Computed properties of BiSbO4 (P21/c)

This crystal was built from BiAsO4 (P21/c) by replacing As by Sb.

How was it computed?
We optimised the atoms and lattice with plane-wave PBEsol in GPAW, keeping the symmetry. We then ran the hybrid B3LYP (VASP) on the result. For comparison we relaxed it with the machine-learned potential SevenNet-0.

Computing times, on virtual CPUs of a shared server
Method | k-points | One run
PBEsol (GPAW) | 3×3×3 | 5 min on 8 CPUs
r2SCAN (VASP) | 3×3×3 | not given
B3LYP (VASP) | 2×2×2 | not given
SevenNet-0 | n/a | under 1 s on 1 CPU
One run is the wall time to compute the 24-atom cell from scratch, at fixed geometry with those k-points, plus any analysis of its bands, orbitals and charges, which differs between methods.

An atom moved by 2.0 Å as the cell relaxed, so its bonds may not be those that it was built with. The cell's proportions changed by 47% as it relaxed. Spin-orbit coupling is left out of the properties listed below, though the crystal holds Bi.

Where are the atoms?
{"space_group": "P21/c (No. 14)", "abc_angstrom": [5.727, 8.576, 7.716], "angles": [90, 111.72, 90], "sites": [["O", "4e", 0.2099, 0.7534, 0.2892], ["O", "4e", 0.3936, 0.194, 0.3575], ["O", "4e", 0.2278, 0.4259, 0.0936], ["O", "4e", 0.2515, 0.0533, 0.0345], ["Sb", "4e", 0.4311, 0.2434, 0.1165], ["Bi", "4e", 0.0328, 0.0077, 0.2614]]}

What is known of its stability?
At 0 K, local-orbital PBE+D4 in the program CP2K finds no imaginary vibration at the zone centre.

What does the calculation predict?
Band gap (eV): PBEsol gives 1.52, B3LYP gives 3.15
Formation energy (eV/atom): PBEsol gives −1.325, SevenNet-0 gives −1.327
Volume per atom (Å³): PBEsol gives 14.67, SevenNet-0 gives 15.29
Bulk modulus (GPa): SevenNet-0 gives 80
Harmonic-mean electron mass (m_e): PBEsol gives 0.496
Harmonic-mean hole mass (m_e): PBEsol gives 1.23

In PBEsol the gap is direct; the valence edge is mainly O p; the conduction edge is mainly O p, Bi p and Sb s.